Relaxed structures: InGa5P6

The amount of Zn in InGa5P6 was varied, by putting it in place of one Ga atom (site 1 of 5) in cells of 36 and 12 atoms. In each cell the atoms and the lattice relaxed.

Zn substituting for Ga (site 1 of 5) in InGa5P6 (P3m1), 6.67% Zn, relaxed in PBE (VASP):
{"group": "P31m", "cell": {"a": 6.791, "c": 19.538}, "sites": [["Ga", "1a", 0, 0, 0.158], ["Ga", "1a", 0, 0, 0.508], ["Ga", "2b", "1/3", "2/3", 0.159], ["Ga", "2b", "1/3", "2/3", 0.5073], ["Ga", "2b", "1/3", "2/3", 0.8348], ["Ga", "3c", 0, 0.3307, 0.671], ["Ga", "3c", 0, 0.335, 0.9949], ["In", "3c", 0, 0.3328, 0.3308], ["P", "1a", 0, 0, 0.0362], ["P", "1a", 0, 0, 0.3857], ["P", "1a", 0, 0, 0.7114], ["P", "2b", "1/3", "2/3", 0.0373], ["P", "2b", "1/3", "2/3", 0.385], ["P", "2b", "1/3", "2/3", 0.7114], ["P", "3c", 0, 0.3328, 0.8738], ["P", "3c", 0, 0.3328, 0.1999], ["P", "3c", 0, 0.3342, 0.5475], ["Zn", "1a", 0, 0, 0.8332]]}

Zn substituting for Ga (site 1 of 5) in InGa5P6 (P3m1), 20% Zn, relaxed in PBE (VASP):
12
Lattice="1.9596 3.3941 0 -3.9192 0 0 0 0 19.5284" pbc="T T T"
Ga 0 2.263 0.106
P 0 2.263 2.46
Zn -1.96 1.131 3.246
P -1.96 1.131 5.644
Ga 0 2.263 6.412
P 0 2.263 8.842
Ga -1.96 1.131 9.612
P -1.96 1.131 12.006
In 0 2.263 13.061
P 0 2.263 15.625
Ga -1.96 1.131 16.425
P -1.96 1.131 18.811
